Relaxed structures: Mo3WO12

In Mo3WO12, every O atom was replaced by S or Se. Each began in the structure of Mo3WO12, and the atoms and the lattice relaxed within its symmetry.

Mo3WS12 (Cm), unstable to distortion according to a learned potential, relaxed in rev-vdW-DF2 (VASP):
{"group": "Cm", "cell": {"a": 12.084, "b": 8.871, "c": 8.087, "beta": 119.19}, "sites": [["Mo", "2a", 0.127, 0, 0.7927], ["Mo", "4b", 0.1234, 0.2489, 0.2066], ["S", "2a", 0.1632, 0.5, 0.1302], ["S", "2a", 0.1676, 0, 0.1308], ["S", "2a", 0.3041, 0, 0.7981], ["S", "2a", 0.306, 0.5, 0.8044], ["S", "2a", 0.4815, 0.5, 0.5038], ["S", "2a", 0.4818, 0, 0.504], ["S", "4b", 0.085, 0.2504, 0.8695], ["S", "4b", 0.2673, 0.2499, 0.4961], ["S", "4b", 0.4453, 0.2533, 0.1979], ["W", "2a", 0.1267, 0.5, 0.7957]]}

Mo3WSe12 (Cm), relaxed in rev-vdW-DF2 (VASP):
{"group": "Cm", "cell": {"a": 12.89, "b": 9.264, "c": 8.305, "beta": 119.75}, "sites": [["Mo", "2a", 0.1267, 0, 0.7885], ["Mo", "4b", 0.1237, 0.2488, 0.2101], ["Se", "2a", 0.1713, 0.5, 0.1383], ["Se", "2a", 0.175, 0, 0.137], ["Se", "2a", 0.3043, 0, 0.794], ["Se", "2a", 0.3064, 0.5, 0.8032], ["Se", "2a", 0.4779, 0.5, 0.4869], ["Se", "2a", 0.4789, 0, 0.4887], ["Se", "4b", 0.077, 0.2502, 0.8621], ["Se", "4b", 0.2707, 0.2491, 0.5122], ["Se", "4b", 0.4452, 0.2539, 0.2011], ["W", "2a", 0.1264, 0.5, 0.7924]]}
